Relaxed structures: CdMg4S4Te

Biaxial strain was applied to CdMg4S4Te in the (0001) plane. Positive strain is tensile. Indices refer to the conventional cell of the ordered crystal (R3m). The atoms and the rest of the lattice relaxed, so that the only stress is the imposed one.

CdMg4S4Te (R3m), -2% biaxial strain in the (0001) plane, relaxed in PBE (VASP):
{"group": "R3m", "cell": {"a": 4.074, "c": 51.854}, "sites": [["Cd", "3a", 0, 0, 0.8743], ["Mg", "3a", 0, 0, 0.0004], ["Mg", "3a", 0, 0, 0.2714], ["Mg", "3a", 0, 0, 0.4593], ["Mg", "3a", 0, 0, 0.7299], ["S", "3a", 0, 0, 0.0481], ["S", "3a", 0, 0, 0.3189], ["S", "3a", 0, 0, 0.7775], ["S", "3a", 0, 0, 0.9234], ["Te", "3a", 0, 0, 0.5134]]}

CdMg4S4Te (R3m), -1% biaxial strain in the (0001) plane, relaxed in PBE (VASP):
{"group": "R3m", "cell": {"a": 4.115, "c": 51.45}, "sites": [["Cd", "3a", 0, 0, 0.8741], ["Mg", "3a", 0, 0, 0.0002], ["Mg", "3a", 0, 0, 0.2713], ["Mg", "3a", 0, 0, 0.459], ["Mg", "3a", 0, 0, 0.7297], ["S", "3a", 0, 0, 0.0482], ["S", "3a", 0, 0, 0.3191], ["S", "3a", 0, 0, 0.7777], ["S", "3a", 0, 0, 0.9237], ["Te", "3a", 0, 0, 0.5137]]}

CdMg4S4Te (R3m), +1% biaxial strain in the (0001) plane, relaxed in PBE (VASP):
{"group": "R3m", "cell": {"a": 4.199, "c": 50.639}, "sites": [["Cd", "3a", 0, 0, 0.8737], ["Mg", "3a", 0, 0, 0.271], ["Mg", "3a", 0, 0, 0.4584], ["Mg", "3a", 0, 0, 0.7292], ["Mg", "3a", 0, 0, 0.9996], ["S", "3a", 0, 0, 0.0485], ["S", "3a", 0, 0, 0.3196], ["S", "3a", 0, 0, 0.778], ["S", "3a", 0, 0, 0.9243], ["Te", "3a", 0, 0, 0.5142]]}

CdMg4S4Te (R3m), +2% biaxial strain in the (0001) plane, relaxed in PBE (VASP):
{"group": "R3m", "cell": {"a": 4.24, "c": 50.237}, "sites": [["Cd", "3a", 0, 0, 0.8735], ["Mg", "3a", 0, 0, 0.2709], ["Mg", "3a", 0, 0, 0.4582], ["Mg", "3a", 0, 0, 0.7289], ["Mg", "3a", 0, 0, 0.9994], ["S", "3a", 0, 0, 0.0487], ["S", "3a", 0, 0, 0.3199], ["S", "3a", 0, 0, 0.7782], ["S", "3a", 0, 0, 0.9246], ["Te", "3a", 0, 0, 0.5144]]}

CdMg4S4Te (R3m), +2% biaxial strain in the (0001) plane, other dimensions held, relaxed in PBE (VASP):
{"group": "R3m", "cell": {"a": 4.24, "c": 51.044}, "sites": [["Cd", "3a", 0, 0, 0.8736], ["Mg", "3a", 0, 0, 0.271], ["Mg", "3a", 0, 0, 0.4586], ["Mg", "3a", 0, 0, 0.7292], ["Mg", "3a", 0, 0, 0.9997], ["S", "3a", 0, 0, 0.0485], ["S", "3a", 0, 0, 0.3195], ["S", "3a", 0, 0, 0.7781], ["S", "3a", 0, 0, 0.9242], ["Te", "3a", 0, 0, 0.5144]]}
